Relaxed structures: W5Mo2

Biaxial strain was applied to W5Mo2 in the (100) plane. Positive strain is tensile. The atoms and the rest of the lattice relaxed, so that the only stress is the imposed one.

W5Mo2 (Fmmm), +0.75% biaxial strain in the (100) plane, relaxed in PBE:
{"group": "Fmmm", "cell": {"a": 3.161, "b": 4.524, "c": 31.723}, "sites": [["Mo", "8i", 0, 0, 0.2855], ["W", "4a", 0, 0, 0], ["W", "8i", 0, 0, 0.1433], ["W", "8i", 0, 0, 0.4284]]}

W5Mo2 (Fmmm), +1.5% biaxial strain in the (100) plane, relaxed in PBE:
{"group": "Fmmm", "cell": {"a": 3.146, "b": 4.558, "c": 31.96}, "sites": [["Mo", "8i", 0, 0, 0.2855], ["W", "4a", 0, 0, 0], ["W", "8i", 0, 0, 0.1432], ["W", "8i", 0, 0, 0.4284]]}

W5Mo2 (Fmmm), +2.25% biaxial strain in the (100) plane, relaxed in PBE:
{"group": "Fmmm", "cell": {"a": 3.131, "b": 4.592, "c": 32.196}, "sites": [["Mo", "8i", 0, 0, 0.2855], ["W", "4a", 0, 0, 0], ["W", "8i", 0, 0, 0.1432], ["W", "8i", 0, 0, 0.4284]]}

W5Mo2 (Fmmm), +2.25% biaxial strain in the (100) plane, other dimensions held, relaxed in PBE:
{"group": "Fmmm", "cell": {"a": 3.177, "b": 4.592, "c": 32.196}, "sites": [["Mo", "8i", 0, 0, 0.2856], ["W", "4a", 0, 0, 0], ["W", "8i", 0, 0, 0.1431], ["W", "8i", 0, 0, 0.4284]]}
